Relaxed structures: La2Pd2Tl

Hydrostatic pressure was applied to La2Pd2Tl. The atoms and the lattice relaxed at each pressure.

La2Pd2Tl (P4/mbm), at 1.5 GPa, relaxed in r2SCAN (VASP):
{"group": "P4/mbm", "cell": {"a": 7.954, "c": 3.887}, "sites": [["La", "4g", 0.1779, 0.6779, 0], ["Pd", "4h", 0.1253, 0.3747, 0.5], ["Tl", "2b", 0, 0, 0.5]]}

La2Pd2Tl (P4/mbm), at 1.5 GPa, relaxed in PBEsol (VASP):
{"group": "P4/mbm", "cell": {"a": 7.83, "c": 3.855}, "sites": [["La", "4g", 0.1764, 0.6764, 0], ["Pd", "4h", 0.1263, 0.3738, 0.5], ["Tl", "2b", 0, 0, 0.5]]}

La2Pd2Tl (P4/mbm), at 3 GPa, relaxed in r2SCAN (VASP):
{"group": "P4/mbm", "cell": {"a": 7.907, "c": 3.865}, "sites": [["La", "4g", 0.1778, 0.6778, 0], ["Pd", "4h", 0.1256, 0.3744, 0.5], ["Tl", "2b", 0, 0, 0.5]]}

La2Pd2Tl (P4/mbm), at 3 GPa, relaxed in PBEsol (VASP):
{"group": "P4/mbm", "cell": {"a": 7.784, "c": 3.835}, "sites": [["La", "4g", 0.1762, 0.6762, 0], ["Pd", "4h", 0.1266, 0.3734, 0.5], ["Tl", "2b", 0, 0, 0.5]]}

La2Pd2Tl (P4/mbm), at 4.5 GPa, relaxed in r2SCAN (VASP):
{"group": "P4/mbm", "cell": {"a": 7.862, "c": 3.845}, "sites": [["La", "4g", 0.1776, 0.6776, 0], ["Pd", "4h", 0.126, 0.374, 0.5], ["Tl", "2b", 0, 0, 0.5]]}

La2Pd2Tl (P4/mbm), at 4.5 GPa, relaxed in PBEsol (VASP):
{"group": "P4/mbm", "cell": {"a": 7.742, "c": 3.817}, "sites": [["La", "4g", 0.1761, 0.6761, 0], ["Pd", "4h", 0.1269, 0.3731, 0.5], ["Tl", "2b", 0, 0, 0.5]]}
